Crystal record: Pb2ZrNbO6 (R3m)

Pb2ZrNbO6 was built from Pb2ZrTiO6 (P4/mmm; itself made from PbTiO3 by substitution) by replacing Ti by Nb, then relaxing it anew from a structure of space group R3m.

How was it computed?
VASP relaxed the cell in PBEsol, with PBE PAW potentials (O, Zr_sv, Nb_sv, Pb_d), a 520 eV cutoff, Gaussian smearing of 0.1 eV. A copy was also relaxed with the machine-learned potential MACE-MPA-0.

Computing times, on virtual CPUs of a shared server
Method | k-points | One run
PBEsol (VASP) | 7×7×7 | 4.5 min on 1 CPU
LAK (VASP) | 7×7×7 | 3.4 min on 4 CPUs
MACE-MPA-0 | n/a | under 1 s on 1 CPU
One run is the wall time to compute the 10-atom cell from scratch, at fixed geometry with those k-points, plus any analysis of its bands, orbitals and charges, which differs between methods.

The density of states is a broadened average over interpolated bands, and can be 20% or more from the value at the Fermi level itself.

Where are the atoms?
The crystal is trigonal, R3m (No. 160, hexagonal axes), with a = 5.776 Å, c = 14.360 Å. Its sites are O 9b (0.1665, 0.3330, 0.0849), 9b (0.0140, 0.5070, 0.2479); Nb 3a (0, 0, 0.4939); Zr 3a (0, 0, 0.9931); Pb 3a (0, 0, 0.2235), 3a (0, 0, 0.7231).

What is known of its stability?
At 0 K, MACE-MPA-0 finds no imaginary vibration in a supercell of 80 atoms.

What does the calculation predict?
Method | Formation energy (eV/atom) | Volume per atom (Å³) | Bulk modulus (GPa) | Density of states at E_F (states/eV per atom)
PBEsol | −2.310 | 13.83 | n/a | 0.37
MACE-MPA-0 | −2.338 | 14.83 | 113 | n/a

It has no band gap in PBEsol.